Relaxed structures: Ag2Cu2Al

Biaxial strain was applied to Ag2Cu2Al in the (100) plane. Positive strain is tensile. Indices refer to the conventional cell of the ordered crystal (Immm). The atoms and the rest of the lattice relaxed, so that the only stress is the imposed one.

Ag2Cu2Al (Immm), unstable to distortion according to a learned potential, relaxed in PBE (VASP):
{"group": "Immm", "cell": {"a": 2.851, "b": 3.721, "c": 14.11}, "sites": [["Ag", "4i", 0, 0, 0.3962], ["Al", "2a", 0, 0, 0], ["Cu", "4i", 0, 0, 0.2066]]}

Ag2Cu2Al (Immm), -2.4% biaxial strain in the (100) plane, relaxed in r2SCAN (VASP):
{"group": "Immm", "cell": {"a": 2.905, "b": 3.59, "c": 13.622}, "sites": [["Ag", "4i", 0, 0, 0.3958], ["Al", "2a", 0, 0, 0], ["Cu", "4i", 0, 0, 0.2052]]}

Ag2Cu2Al (Immm), -2.4% biaxial strain in the (100) plane, relaxed in PBE (VASP):
{"group": "Immm", "cell": {"a": 2.937, "b": 3.632, "c": 13.771}, "sites": [["Ag", "4i", 0, 0, 0.3963], ["Al", "2a", 0, 0, 0], ["Cu", "4i", 0, 0, 0.2051]]}

Ag2Cu2Al (Immm), -1.2% biaxial strain in the (100) plane, relaxed in r2SCAN (VASP):
{"group": "Immm", "cell": {"a": 2.859, "b": 3.634, "c": 13.789}, "sites": [["Ag", "4i", 0, 0, 0.3958], ["Al", "2a", 0, 0, 0], ["Cu", "4i", 0, 0, 0.2059]]}

Ag2Cu2Al (Immm), -1.2% biaxial strain in the (100) plane, relaxed in PBE (VASP):
{"group": "Immm", "cell": {"a": 2.891, "b": 3.677, "c": 13.94}, "sites": [["Ag", "4i", 0, 0, 0.3963], ["Al", "2a", 0, 0, 0], ["Cu", "4i", 0, 0, 0.2059]]}

Ag2Cu2Al (Immm), +1.2% biaxial strain in the (100) plane, relaxed in r2SCAN (VASP):
{"group": "Immm", "cell": {"a": 2.783, "b": 3.722, "c": 14.124}, "sites": [["Ag", "4i", 0, 0, 0.3955], ["Al", "2a", 0, 0, 0], ["Cu", "4i", 0, 0, 0.2073]]}

Ag2Cu2Al (Immm), +1.2% biaxial strain in the (100) plane, relaxed in PBE (VASP):
{"group": "Immm", "cell": {"a": 2.814, "b": 3.766, "c": 14.279}, "sites": [["Ag", "4i", 0, 0, 0.396], ["Al", "2a", 0, 0, 0], ["Cu", "4i", 0, 0, 0.2073]]}

Ag2Cu2Al (Immm), +2.4% biaxial strain in the (100) plane, relaxed in r2SCAN (VASP):
{"group": "Immm", "cell": {"a": 2.754, "b": 3.766, "c": 14.292}, "sites": [["Ag", "4i", 0, 0, 0.3952], ["Al", "2a", 0, 0, 0], ["Cu", "4i", 0, 0, 0.2079]]}

Ag2Cu2Al (Immm), +2.4% biaxial strain in the (100) plane, relaxed in PBE (VASP):
{"group": "Immm", "cell": {"a": 2.782, "b": 3.81, "c": 14.448}, "sites": [["Ag", "4i", 0, 0, 0.3957], ["Al", "2a", 0, 0, 0], ["Cu", "4i", 0, 0, 0.2079]]}

Ag2Cu2Al (Immm), +2.4% biaxial strain in the (100) plane, other dimensions held, relaxed in r2SCAN (VASP):
{"group": "Immm", "cell": {"a": 2.819, "b": 3.766, "c": 14.292}, "sites": [["Ag", "4i", 0, 0, 0.3953], ["Al", "2a", 0, 0, 0], ["Cu", "4i", 0, 0, 0.2075]]}

Ag2Cu2Al (Immm), +2.4% biaxial strain in the (100) plane, other dimensions held, relaxed in PBE (VASP):
{"group": "Immm", "cell": {"a": 2.851, "b": 3.81, "c": 14.448}, "sites": [["Ag", "4i", 0, 0, 0.3958], ["Al", "2a", 0, 0, 0], ["Cu", "4i", 0, 0, 0.2076]]}
